Relaxed structures: FeNiHf2O6

The amount of Ga in FeNiHf2O6 was varied, by putting it in place of one Hf atom (site 1 of 2) in cells of 40 and 20 atoms. In each cell the atoms and the lattice relaxed.

Ga substituting for Hf (site 1 of 2) in FeNiHf2O6 (R3), 12.5% Ga, spin-polarized, relaxed in PBEsol (VASP):
{"group": "R3", "cell": {"a": 10.503, "c": 13.828}, "sites": [["Fe", "3a", 0, 0, 0.6487], ["Fe", "9b", 0.0038, 0.5003, 0.644], ["Ga", "3a", 0, 0, 0.8567], ["Hf", "3a", 0, 0, 0.1445], ["Hf", "9b", 0.1683, 0.8315, 0.1874], ["Hf", "9b", 0.1712, 0.8267, 0.4779], ["Ni", "3a", 0, 0, 0.3518], ["Ni", "9b", 0.1673, 0.3364, 0.6836], ["O", "9b", 0.0007, 0.6511, 0.2507], ["O", "9b", 0.002, 0.1528, 0.2499], ["O", "9b", 0.0055, 0.855, 0.7502], ["O", "9b", 0.0158, 0.3354, 0.0849], ["O", "9b", 0.0161, 0.8337, 0.0854], ["O", "9b", 0.0177, 0.1861, 0.5837], ["O", "9b", 0.1612, 0.6777, 0.0853], ["O", "9b", 0.1723, 0.4932, 0.583]]}

Ga substituting for Hf (site 1 of 2) in FeNiHf2O6 (R3), 25% Ga, spin-polarized, relaxed in PBEsol (VASP):
20
Lattice="2.5939 4.4927 0 2.5939 -4.4927 0 2.5939 1.4976 -9.0742" pbc="T T T"
Fe 5.188 0 -8.947
O 3.463 -0.163 -7.968
O 5.909 1.575 -7.968
O 3.597 3.081 -7.968
Hf 2.594 1.498 -7.2
Hf 5.188 2.995 -6.469
O 4.426 -1.662 -5.711
O 4.129 1.491 -5.711
O 4.414 4.664 -5.711
Ni 5.188 0 -4.778
Fe 2.594 1.498 -4.183
O 3.374 -3.071 -3.374
O 3.567 -0.035 -3.374
O 3.435 3.107 -3.374
Ga 2.594 -1.498 -2.576
Hf 5.188 0 -2
O 4.1 -1.457 -1.064
O 1.805 -0.213 -1.064
O 4.47 1.67 -1.064
Ni 2.594 1.498 -0.238
